Relaxed structures: Pd2Sn

Films of Pd2Sn with (010) faces were cut to different thicknesses. Each has the bulk's composition, and bare surfaces. The in-plane lattice was held at the bulk's, and all atoms relaxed.

Pd2Sn (Pnma), relaxed in r2SCAN (VASP):
{"group": "Pnma", "cell": {"a": 5.669, "b": 4.368, "c": 8.169}, "sites": [["Pd", "4c", 0.0506, 0.25, 0.7923], ["Pd", "4c", 0.173, 0.25, 0.4418], ["Sn", "4c", 0.2031, 0.25, 0.1133]]}

The (010) surface of Pd2Sn (Pnma), 4.3 Å film, relaxed in r2SCAN (VASP):
12
Lattice="8.1671 0 0 0 5.6705 0 0 0 15.1689" pbc="T T F"
Pd 7.476 1.418 6.297
Pd 4.775 4.253 6.297
Sn 4.526 1.418 6.447
Sn 7.724 4.253 6.447
Pd 2.042 0 6.867
Pd 2.042 2.835 6.867
Pd 6.125 0 8.302
Pd 6.125 2.835 8.302
Sn 0.443 1.418 8.722
Sn 3.641 4.253 8.722
Pd 3.393 1.418 8.872
Pd 0.691 4.253 8.872

The (010) surface of Pd2Sn (Pnma), 4.3 Å film, relaxed in PBEsol (VASP):
12
Lattice="8.1113 0 0 0 5.6067 0 0 0 15.1689" pbc="T T F"
Pd 7.415 1.402 6.318
Pd 4.752 4.205 6.318
Sn 4.509 1.402 6.449
Sn 7.658 4.205 6.449
Pd 2.028 0 6.847
Pd 2.028 2.803 6.847
Pd 6.083 0 8.321
Pd 6.084 2.804 8.321
Sn 0.453 1.402 8.72
Sn 3.602 4.205 8.72
Pd 3.36 1.402 8.851
Pd 0.696 4.205 8.851

The (010) surface of Pd2Sn (Pnma), 6.5 Å film, relaxed in r2SCAN (VASP):
18
Lattice="8.1671 0 0 0 5.6705 0 0 0 17.3377" pbc="T T F"
Sn 4.7 1.815 6.35
Sn 7.55 4.65 6.35
Pd 7.412 1.885 6.604
Pd 4.839 4.721 6.604
Pd 2.118 2.534 6.693
Pd 1.965 5.37 6.693
Pd 6.453 0.123 8.669
Pd 3.699 0.92 8.669
Sn 0.834 1.085 8.669
Pd 5.798 2.959 8.669
Pd 0.384 3.755 8.669
Sn 3.249 3.92 8.669
Pd 2.118 2.534 10.645
Pd 1.965 5.37 10.645
Pd 7.412 1.885 10.733
Pd 4.839 4.721 10.733
Sn 4.7 1.815 10.987
Sn 7.55 4.65 10.987

The (010) surface of Pd2Sn (Pnma), 6.5 Å film, relaxed in PBEsol (VASP):
18
Lattice="8.1113 0 0 0 5.6067 0 0 0 17.3377" pbc="T T F"
Sn 4.665 1.797 6.359
Sn 7.502 4.601 6.359
Pd 7.365 1.853 6.628
Pd 4.802 4.657 6.628
Pd 2.085 2.511 6.694
Pd 1.97 5.315 6.694
Pd 6.384 0.124 8.669
Pd 3.672 0.922 8.669
Sn 0.835 1.062 8.669
Pd 5.783 2.927 8.669
Pd 0.384 3.726 8.669
Sn 3.22 3.865 8.669
Pd 2.085 2.511 10.644
Pd 1.97 5.315 10.644
Pd 7.365 1.853 10.709
Pd 4.802 4.657 10.709
Sn 4.665 1.797 10.979
Sn 7.502 4.601 10.979

The (010) surface of Pd2Sn (Pnma), 8.7 Å film, relaxed in r2SCAN (VASP):
24
Lattice="8.1671 0 0 0 5.6705 0 0 0 19.5066" pbc="T T F"
Sn 4.654 1.845 6.351
Sn 7.596 4.681 6.351
Pd 7.334 1.953 6.631
Pd 2.083 2.615 6.626
Pd 4.916 4.789 6.631
Pd 2.001 5.45 6.626
Sn 0.865 1.156 8.595
Sn 3.218 3.992 8.595
Pd 6.437 0.213 8.738
Pd 3.625 0.999 8.698
Pd 5.813 3.048 8.738
Pd 0.459 3.834 8.698
Pd 7.708 1.836 10.809
Pd 2.354 2.622 10.768
Pd 4.542 4.672 10.809
Pd 1.73 5.457 10.768
Sn 4.949 1.679 10.912
Sn 7.302 4.514 10.912
Pd 6.166 0.221 12.88
Pd 3.251 0.882 12.876
Pd 6.085 3.056 12.88
Pd 0.833 3.717 12.876
Sn 0.571 0.99 13.155
Sn 3.513 3.825 13.155

The (010) surface of Pd2Sn (Pnma), 8.7 Å film, relaxed in PBEsol (VASP):
24
Lattice="8.1113 0 0 0 5.6067 0 0 0 19.5066" pbc="T T F"
Sn 4.619 1.86 6.359
Sn 7.548 4.663 6.359
Pd 2.046 2.593 6.639
Pd 2.01 5.396 6.639
Pd 7.29 1.948 6.667
Pd 4.877 4.751 6.667
Sn 0.865 1.135 8.606
Sn 3.191 3.939 8.606
Pd 6.371 0.229 8.747
Pd 3.607 1.003 8.7
Pd 5.795 3.032 8.747
Pd 0.448 3.807 8.7
Pd 7.663 1.8 10.806
Pd 2.316 2.574 10.76
Pd 4.504 4.604 10.806
Pd 1.74 5.378 10.76
Sn 4.921 1.668 10.9
Sn 7.246 4.472 10.9
Pd 3.234 0.855 12.84
Pd 0.821 3.659 12.84
Pd 6.102 0.211 12.868
Pd 6.065 3.014 12.868
Sn 0.563 0.943 13.148
Sn 3.493 3.747 13.148
